Relaxed structures: Cu3Sn

Films of Cu3Sn with (0001) faces were cut to different thicknesses. Each has the bulk's composition, and bare surfaces. The in-plane lattice was held at the bulk's, and all atoms relaxed.

Cu3Sn (P63/mmc), relaxed in LDA (GPAW):
{"group": "P6_3/mmc", "cell": {"a": 5.432, "c": 4.187}, "sites": [["Cu", "6h", 0.1558, 0.3116, 0.75], ["Sn", "2c", "1/3", "2/3", 0.25]]}

The (0001) surface of Cu3Sn (P63/mmc), 4.2 Å film, relaxed in LDA (GPAW):
8
Lattice="5.4319 0 0 -2.7159 4.7041 0 0 0 15.0906" pbc="T T F"
Sn 0 3.136 6.302
Cu 1.328 0.767 6.569
Cu 4.103 0.767 6.569
Cu 2.716 3.17 6.569
Cu 0 1.534 8.521
Cu -1.387 3.937 8.521
Cu 1.387 3.937 8.521
Sn 2.716 1.568 8.789

The (0001) surface of Cu3Sn (P63/mmc), 6.3 Å film, relaxed in LDA (GPAW):
12
Lattice="5.4319 0 0 -2.7159 4.7041 0 0 0 17.1813" pbc="T T F"
Sn 0 3.136 6.3
Cu 1.275 0.736 6.546
Cu 4.157 0.736 6.546
Cu 2.716 3.231 6.546
Cu 0 1.553 8.591
Sn 2.716 1.568 8.591
Cu -1.371 3.927 8.591
Cu 1.371 3.927 8.591
Cu 1.275 0.736 10.635
Cu 4.157 0.736 10.635
Cu 2.716 3.231 10.635
Sn 0 3.136 10.881

The (0001) surface of Cu3Sn (P63/mmc), 8.4 Å film, relaxed in LDA (GPAW):
16
Lattice="5.4319 0 0 -2.7159 4.7041 0 0 0 19.2719" pbc="T T F"
Sn 0 3.136 6.336
Cu 1.265 0.73 6.545
Cu 4.167 0.73 6.545
Cu 2.716 3.244 6.545
Sn 2.716 1.568 8.534
Cu 0 1.513 8.607
Cu -1.406 3.948 8.607
Cu 1.406 3.948 8.607
Cu 1.31 0.756 10.665
Cu 4.122 0.756 10.665
Sn 0 3.136 10.738
Cu 2.716 3.192 10.665
Cu 0 1.46 12.727
Cu -1.451 3.974 12.727
Cu 1.451 3.974 12.727
Sn 2.716 1.568 12.936
